Relaxed structures: YPSe

In YPSe, one P atom in 10 (site 1 of 2) was replaced by C, S or Br. All runs used one cell of 30 atoms, in which the atoms and the lattice relaxed.

YPSe (Cm), relaxed in r2SCAN (our DFT code):
{"group": "Cm", "cell": {"a": 5.413, "b": 17.506, "c": 3.746, "beta": 133.75}, "sites": [["P", "2a", 0.0998, 0, 0.5957], ["P", "2a", 0.4669, 0, 0.4777], ["Se", "4b", 0.0029, 0.3125, 0.0015], ["Y", "4b", 0.0003, 0.1356, 0.9983]]}

YPSe (Cm), relaxed in PBEsol (our DFT code):
{"group": "Cm", "cell": {"a": 5.33, "b": 17.24, "c": 3.706, "beta": 134.02}, "sites": [["P", "2a", 0.0213, 0.5, 0.508], ["P", "2a", 0.4041, 0.5, 0.4074], ["Se", "4b", 0.4995, 0.1889, 0.0017], ["Y", "4b", 0.0013, 0.1348, 0.0041]]}

YPSe (Cm), relaxed in vdW-DF2 (VASP):
{"group": "Cm", "cell": {"a": 5.579, "b": 17.982, "c": 3.856, "beta": 133.64}, "sites": [["P", "2a", 0.0917, 0, 0.5865], ["P", "2a", 0.4538, 0, 0.4658], ["Se", "4b", 0.0084, 0.313, 0.0071], ["Y", "4b", 0.0053, 0.1361, 0.0032]]}

YPSe (Cm), relaxed in r2SCAN+D3(BJ) (our DFT code):
{"group": "Cm", "cell": {"a": 5.382, "b": 17.374, "c": 3.727, "beta": 133.8}, "sites": [["P", "2a", 0.1004, 0, 0.5967], ["P", "2a", 0.4705, 0, 0.481], ["Se", "4b", 0.0018, 0.3123, 0.0004], ["Y", "4b", 0.4992, 0.3646, 0.9972]]}

C substituting for P (site 1 of 2) in YPSe (Cm), 1 in 10, relaxed in r2SCAN (our DFT code):
30
Lattice="-7.702 0 3.8636 3.9511 0 7.9193 5.8266 8.6307 2.0278" pbc="T T T"
Se 1.978 3.273 1.897
P 0.267 0 2.448
P -5.929 0 3.273
Y -3.812 2.231 3.832
Y 0.08 2.469 3.914
Se 0.019 5.447 3.851
Se 3.888 5.527 3.919
P -1.399 0 4.012
Se -1.893 3.234 5.817
P -3.962 0 5.898
Se 2.014 3.196 5.89
Y -1.835 6.232 5.882
Y 5.907 6.162 5.942
Y 2.015 6.4 5.86
P -0.42 0 6.016
P -2.219 0 7.356
P -5.533 0 7.507
P 2.478 0 7.51
Y -3.818 2.445 7.722
Y 0.035 2.28 7.808
Se 0.103 5.358 7.789
Se 3.934 5.397 7.844
Y 3.992 2.398 7.91
Se -1.856 3.184 9.742
Y 2.008 6.186 9.75
Se 2.012 3.104 9.811
Y 5.862 6.351 9.836
P -0.271 0 9.888
C -3.673 0 10.772
Se 0.138 5.435 11.781

C substituting for P (site 1 of 2) in YPSe (Cm), 1 in 10, relaxed in PBEsol (our DFT code):
30
Lattice="-7.5525 0 3.7842 3.8602 0 7.7281 5.7064 8.496 1.972" pbc="T T T"
Se 1.958 3.233 1.89
P 0.14 0 2.196
P -5.878 0 3.169
P -1.535 0 3.806
Y -3.718 2.208 3.78
Se 0.042 5.332 3.795
Y 0.089 2.367 3.85
Se 3.819 5.378 3.852
P -0.336 0 5.735
Se -1.848 3.192 5.722
P -3.897 0 5.772
Se 1.978 3.186 5.785
Y 5.795 6.129 5.822
Y -1.799 6.159 5.783
Y 1.988 6.288 5.752
P -2.056 0 7.212
P -5.557 0 7.315
P 2.358 0 7.317
Y 0.049 2.209 7.644
Y -3.732 2.326 7.611
Se 0.112 5.263 7.646
Se 3.859 5.304 7.694
Y 3.907 2.337 7.755
P -0.261 0 9.636
Se 1.973 3.118 9.608
Se -1.804 3.164 9.551
Y 1.975 6.17 9.583
Y 5.755 6.287 9.616
C -3.685 0 10.32
Se 0.132 5.31 11.541

C substituting for P (site 1 of 2) in YPSe (Cm), 1 in 10, relaxed in vdW-DF2 (VASP):
30
Lattice="-8.0185 0 3.999 4.0921 0 8.1543 6.0553 8.8926 2.0776" pbc="T T T"
Se 2.009 3.357 1.901
P 0.423 0 2.744
P -6.082 0 3.481
Y -4.017 2.291 3.931
Se -0.041 5.634 3.921
Y 0.01 2.599 3.965
Se 3.997 5.755 3.984
P -1.265 0 4.32
Se 2.031 3.246 5.998
Se -2.026 3.331 5.952
Y 6.065 6.293 6.042
Y -1.955 6.378 5.991
Y 2.038 6.602 6.009
P -4.079 0 6.058
P -0.463 0 6.456
P -2.418 0 7.641
P 2.716 0 7.728
P -5.562 0 7.803
Y -4.021 2.518 7.905
Y -0.032 2.406 8.029
Se 0.046 5.535 7.978
Se 4.029 5.561 8.03
Y 4.1 2.514 8.069
Se -2.004 3.258 9.997
Y 2.034 6.374 9.983
Se 2.033 3.138 10.061
Y 6.023 6.487 10.107
P -0.271 0 10.248
C -3.702 0 11.267
Se 0.068 5.647 12.075

C substituting for P (site 1 of 2) in YPSe (Cm), 1 in 10, relaxed in r2SCAN+D3(BJ) (our DFT code):
30
Lattice="-7.6401 0 3.8351 3.916 0 7.854 5.7781 8.5739 2.0095" pbc="T T T"
Se 1.97 3.254 1.893
P 0.23 0 2.373
P -5.901 0 3.228
Y -3.775 2.217 3.811
Se 0.028 5.404 3.831
P -1.433 0 3.944
Y 0.086 2.438 3.893
Se 3.86 5.476 3.896
Se -1.873 3.215 5.781
Y -1.818 6.201 5.847
Y 2.003 6.357 5.82
P -3.939 0 5.86
P -0.402 0 5.923
Se 2.002 3.184 5.854
Y 5.864 6.136 5.903
P -2.171 0 7.303
P -5.533 0 7.443
P 2.43 0 7.444
Y -3.782 2.416 7.681
Se 0.108 5.32 7.737
Y 0.044 2.253 7.751
Se 3.905 5.359 7.791
Y 3.96 2.373 7.856
Se 1.998 3.098 9.741
Se -1.834 3.17 9.675
Y 1.996 6.158 9.69
P -0.268 0 9.796
Y 5.822 6.321 9.761
C -3.675 0 10.628
Se 0.14 5.39 11.699

C substituting for P (site 1 of 2) in YPSe (Cm), 1 in 10, relaxed in HSE06 (our DFT code):
30
Lattice="-7.6724 0 3.846 3.9379 0 7.8869 5.8051 8.5893 2.0205" pbc="T T T"
Se 1.974 3.266 1.897
P 0.259 0 2.414
P -5.918 0 3.256
Y -3.793 2.222 3.818
Se 0.024 5.417 3.841
Y 0.086 2.45 3.904
Se 3.878 5.494 3.908
P -1.404 0 3.983
Se -1.88 3.22 5.797
Y 2.012 6.367 5.838
P -3.951 0 5.859
Se 2.012 3.194 5.872
Y 5.891 6.139 5.925
Y -1.823 6.207 5.866
P -0.415 0 5.978
P -2.213 0 7.314
P -5.52 0 7.462
P 2.456 0 7.458
Y -3.8 2.433 7.695
Y 0.039 2.267 7.781
Se 0.107 5.323 7.764
Se 3.926 5.369 7.818
Y 3.983 2.382 7.887
Se -1.844 3.172 9.708
Y 2.006 6.156 9.715
P -0.273 0 9.842
Se 2.011 3.096 9.774
Y 5.845 6.322 9.801
C -3.669 0 10.72
Se 0.145 5.395 11.739

S substituting for P (site 1 of 2) in YPSe (Cm), 1 in 10, relaxed in r2SCAN (our DFT code):
30
Lattice="-7.6708 0 3.8549 3.9194 0 7.8709 5.7951 8.6406 2.008" pbc="T T T"
Se 1.943 3.24 1.937
P -0.099 0 2.042
P -3.661 0 2.247
P -1.769 0 3.577
P -5.299 0 3.856
Y -3.767 2.448 3.868
Y 0.037 2.398 3.899
Se 3.922 5.371 3.897
Se 0.015 5.476 3.897
P -4.18 0 5.803
Se -1.863 3.246 5.848
Se 2.01 3.19 5.839
Y -1.857 6.361 5.845
Y 2.028 6.193 5.876
Y 5.832 6.242 5.907
P -0.065 0 6.072
P -5.939 0 7.229
P 1.817 0 7.379
P -1.544 0 7.695
Y -3.779 2.285 7.73
Y 0.092 2.384 7.83
Se 0.067 5.4 7.8
Y 3.938 2.28 7.853
Se 3.932 5.395 7.856
Y 2.016 6.355 9.738
Se -1.861 3.165 9.76
Se 2.046 3.269 9.76
Y 5.887 6.256 9.838
S -4.158 0 9.952
Se 0.134 5.45 11.702

S substituting for P (site 1 of 2) in YPSe (Cm), 1 in 10, relaxed in PBEsol (our DFT code):
30
Lattice="-7.5481 0 3.7732 3.8527 0 7.6958 5.7004 8.5203 1.9613" pbc="T T T"
Se 1.921 3.21 1.914
P -0.072 0 1.994
P -3.674 0 2.101
P -1.822 0 3.514
P -5.317 0 3.742
Y 0.039 2.331 3.83
Y -3.706 2.38 3.795
Se 3.861 5.279 3.826
Se 0.019 5.36 3.823
P -4.012 0 5.61
Se -1.83 3.232 5.738
Se 1.979 3.164 5.734
Y -1.82 6.289 5.731
Y 1.995 6.141 5.756
Y 5.74 6.189 5.791
P -0.066 0 5.856
P -5.776 0 7.107
P 1.81 0 7.247
P -1.629 0 7.43
Y -3.718 2.226 7.584
Se 0.073 5.31 7.648
Y 3.88 2.232 7.692
Y 0.086 2.324 7.673
Se 3.871 5.288 7.699
Y 1.982 6.295 9.545
Se -1.829 3.16 9.557
Se 2.014 3.241 9.561
Y 5.786 6.196 9.635
S -4.055 0 9.69
Se 0.131 5.356 11.468

S substituting for P (site 1 of 2) in YPSe (Cm), 1 in 10, relaxed in vdW-DF2 (VASP):
30
Lattice="-7.9189 0 3.9866 4.0373 0 8.1221 5.9781 8.8833 2.0677" pbc="T T T"
Se 1.983 3.338 1.967
P -0.086 0 2.097
P -3.712 0 2.457
P 1.732 0 3.523
P -1.735 0 3.716
Y -3.915 2.545 3.96
Y 0.024 2.472 3.991
Se 4.024 5.532 3.989
Se -0.004 5.653 3.998
P -5.379 0 4.083
Se -1.946 3.319 5.999
Se 2.054 3.27 5.992
Y 2.063 6.338 6.028
Y -1.939 6.532 6.02
P -4.332 0 6.133
Y 6.002 6.411 6.059
P -0.038 0 6.328
P 1.871 0 7.663
P -1.536 0 7.988
Y -3.918 2.391 7.951
Y 0.073 2.455 8.038
Se 0.042 5.546 8.022
Y 4.039 2.351 8.087
Se 4.032 5.564 8.066
Se 2.084 3.351 10.043
Y 2.06 6.492 10.019
Se -1.944 3.23 10.052
Y 6.051 6.428 10.105
S -4.277 0 10.358
Se 0.113 5.613 12.046

S substituting for P (site 1 of 2) in YPSe (Cm), 1 in 10, relaxed in r2SCAN+D3(BJ) (our DFT code):
30
Lattice="-7.6188 0 3.8272 3.892 0 7.8126 5.7554 8.5833 1.9927" pbc="T T T"
Se 1.933 3.221 1.929
P -0.1 0 2.024
P -3.659 0 2.197
P -1.777 0 3.548
P -5.291 0 3.813
Y -3.738 2.425 3.844
Y 0.038 2.377 3.877
Se 3.899 5.331 3.874
Se 0.017 5.431 3.873
P -4.137 0 5.739
Se -1.849 3.231 5.812
Se 1.999 3.173 5.803
Y 2.017 6.159 5.837
Y -1.84 6.325 5.806
Y 5.793 6.206 5.87
P -0.072 0 6.013
P -5.886 0 7.179
P 1.812 0 7.322
P -1.559 0 7.629
Y -3.752 2.258 7.682
Se 0.07 5.362 7.749
Y 3.915 2.259 7.799
Y 0.093 2.366 7.781
Se 3.907 5.353 7.805
Se -1.846 3.152 9.693
Se 2.035 3.252 9.694
Y 2.004 6.325 9.674
Y 5.848 6.217 9.773
S -4.126 0 9.85
Se 0.135 5.41 11.623

S substituting for P (site 1 of 2) in YPSe (Cm), 1 in 10, relaxed in HSE06 (our DFT code):
30
Lattice="-7.6322 0 3.835 3.8966 0 7.8239 5.7644 8.6069 1.9945" pbc="T T T"
Se 1.938 3.228 1.93
P -0.102 0 2.028
P -3.659 0 2.205
P -1.771 0 3.557
P -5.29 0 3.822
Y -3.745 2.429 3.848
Y 0.038 2.384 3.88
Se 3.903 5.343 3.878
Se 0.017 5.442 3.878
P -4.147 0 5.761
Se -1.852 3.245 5.82
Se 2.002 3.184 5.811
Y 2.019 6.178 5.843
Y -1.845 6.34 5.815
Y 5.802 6.223 5.875
P -0.081 0 6.01
P -5.906 0 7.194
P 1.791 0 7.329
P -1.548 0 7.65
Y -3.759 2.272 7.691
Y 3.919 2.267 7.81
Y 0.091 2.372 7.787
Se 0.07 5.379 7.759
Se 3.912 5.362 7.814
Se -1.85 3.165 9.707
Se 2.035 3.264 9.707
Y 2.005 6.335 9.686
Y 5.855 6.235 9.782
S -4.144 0 9.893
Se 0.134 5.422 11.641

Br substituting for P (site 1 of 2) in YPSe (Cm), 1 in 10, relaxed in r2SCAN (our DFT code):
30
Lattice="-7.8464 0 3.9769 3.8729 0 7.8565 5.8597 8.5854 1.9398" pbc="T T T"
Se 1.943 3.197 1.889
P -0.157 0 2.334
P 1.639 0 3.633
Y -3.914 2.25 3.898
Y 0.015 2.471 3.926
Se 3.909 5.409 3.877
Se -0.028 5.486 3.921
P -1.577 0 4.081
P -5.651 0 4.245
Se 2.002 3.209 5.845
Y 1.946 6.335 5.837
P -0.086 0 5.949
Se -2.011 3.24 5.856
Y 5.875 6.114 5.865
Y -1.981 6.386 5.948
P -4.54 0 6.102
P -1.592 0 7.613
P 1.612 0 7.768
Y -3.93 2.376 7.785
Y -0.015 2.454 7.784
Se 3.849 5.346 7.796
Se -0.044 5.388 7.806
Y 3.878 2.2 7.888
P -0.03 0 9.233
Br -3.947 0 9.685
Y 5.844 6.131 9.724
Y 1.929 6.21 9.725
Se -2.015 3.1 9.837
Se 1.922 3.177 9.793
Se 0.015 5.377 11.761

Br substituting for P (site 1 of 2) in YPSe (Cm), 1 in 10, relaxed in PBEsol (our DFT code):
30
Lattice="-7.6718 0 3.891 3.8002 0 7.7134 5.736 8.4825 1.9112" pbc="T T T"
Se 1.925 3.169 1.854
P -0.113 0 2.166
P 1.673 0 3.549
Y -3.814 2.202 3.804
Se 3.833 5.302 3.815
Se -0.016 5.384 3.841
P -1.607 0 3.937
Y 0.027 2.397 3.851
P -5.621 0 4.121
Se -1.949 3.215 5.74
Se 1.968 3.193 5.738
Y 1.922 6.281 5.716
P -0.099 0 5.801
Y 5.763 6.086 5.762
Y -1.938 6.274 5.834
P -4.349 0 5.887
P -1.618 0 7.508
Y -3.824 2.307 7.635
Y 0.001 2.385 7.644
Y 3.798 2.208 7.746
Se -0.011 5.313 7.656
Se 3.787 5.267 7.651
P 1.627 0 7.754
P -0.065 0 9.205
Y 1.912 6.176 9.547
Br -3.899 0 9.565
Se -1.952 3.098 9.643
Se 1.897 3.181 9.617
Y 5.737 6.098 9.555
Se 0.032 5.289 11.54

Br substituting for P (site 1 of 2) in YPSe (Cm), 1 in 10, relaxed in vdW-DF2 (VASP):
30
Lattice="-8.0637 0 4.1556 3.9836 0 8.2163 6.0237 8.7556 2.0303" pbc="T T T"
Se 1.973 3.243 1.977
P -0.206 0 2.374
P 1.63 0 3.719
P -1.764 0 4.009
Se 4.027 5.499 4.032
Y -3.995 2.242 4.056
Y -0.024 2.455 4.091
Se -0.029 5.588 4.096
P -5.76 0 4.421
Se -2.077 3.251 6.134
Se 2.033 3.259 6.107
Y 5.999 6.3 6.121
Y 2.029 6.514 6.087
Y -1.985 6.524 6.213
P -4.707 0 6.405
P 0.092 0 6.515
P -1.496 0 8.055
Y -4.1 2.434 8.131
P 1.65 0 8.175
Y 4.039 2.232 8.243
Y -0.006 2.582 8.163
Se -0.067 5.512 8.163
Se 3.947 5.505 8.164
P 0.044 0 9.709
Br -4.038 0 10.102
Se 1.987 3.257 10.218
Y 6.018 6.174 10.194
Y 1.924 6.321 10.161
Se -2.069 3.167 10.282
Se -0.007 5.497 12.293

Br substituting for P (site 1 of 2) in YPSe (Cm), 1 in 10, relaxed in r2SCAN+D3(BJ) (our DFT code):
30
Lattice="-7.79 0 3.947 3.8453 0 7.798 5.8177 8.5361 1.9255" pbc="T T T"
Se 1.935 3.18 1.873
P -0.158 0 2.294
P 1.636 0 3.601
Se 3.882 5.368 3.849
Y -3.88 2.229 3.865
Y 0.018 2.454 3.895
Se -0.026 5.451 3.892
P -1.578 0 4.045
P -5.631 0 4.2
Se -1.993 3.226 5.811
Se 1.99 3.193 5.801
Y 5.836 6.082 5.821
Y 1.938 6.307 5.791
P -0.094 0 5.905
Y -1.969 6.348 5.903
P -4.491 0 6.035
P -1.599 0 7.571
P 1.608 0 7.728
Y -3.896 2.351 7.726
Y -0.014 2.437 7.729
Se 3.825 5.31 7.736
Se -0.037 5.356 7.746
Y 3.849 2.188 7.829
P -0.036 0 9.198
Br -3.939 0 9.62
Se 1.91 3.168 9.721
Y 5.803 6.099 9.654
Y 1.922 6.185 9.652
Se -1.998 3.085 9.764
Se 0.018 5.343 11.674

Br substituting for P (site 1 of 2) in YPSe (Cm), 1 in 10, relaxed in HSE06 (our DFT code):
30
Lattice="-7.8176 0 3.9732 3.8448 0 7.8217 5.8312 8.5492 1.9242" pbc="T T T"
Se 1.934 3.184 1.876
P -0.199 0 2.322
P 1.594 0 3.617
Y -3.902 2.225 3.887
Y 0.011 2.46 3.91
Se 3.889 5.379 3.856
Se -0.028 5.46 3.904
P -1.573 0 4.082
P -5.663 0 4.235
Se -2.006 3.227 5.834
Se 1.989 3.207 5.819
Y 5.842 6.089 5.835
Y 1.929 6.324 5.811
P -0.08 0 5.948
Y -1.98 6.353 5.922
P -4.557 0 6.097
P -1.576 0 7.609
P 1.617 0 7.727
Y 3.851 2.196 7.847
Y -3.918 2.37 7.758
Y -0.021 2.441 7.758
Se 3.825 5.322 7.758
Se -0.053 5.365 7.773
P -0.005 0 9.22
Br -3.974 0 9.619
Y 5.811 6.109 9.682
Y 1.913 6.179 9.682
Se -2.015 3.089 9.801
Se 1.902 3.17 9.754
Se 0.002 5.342 11.716
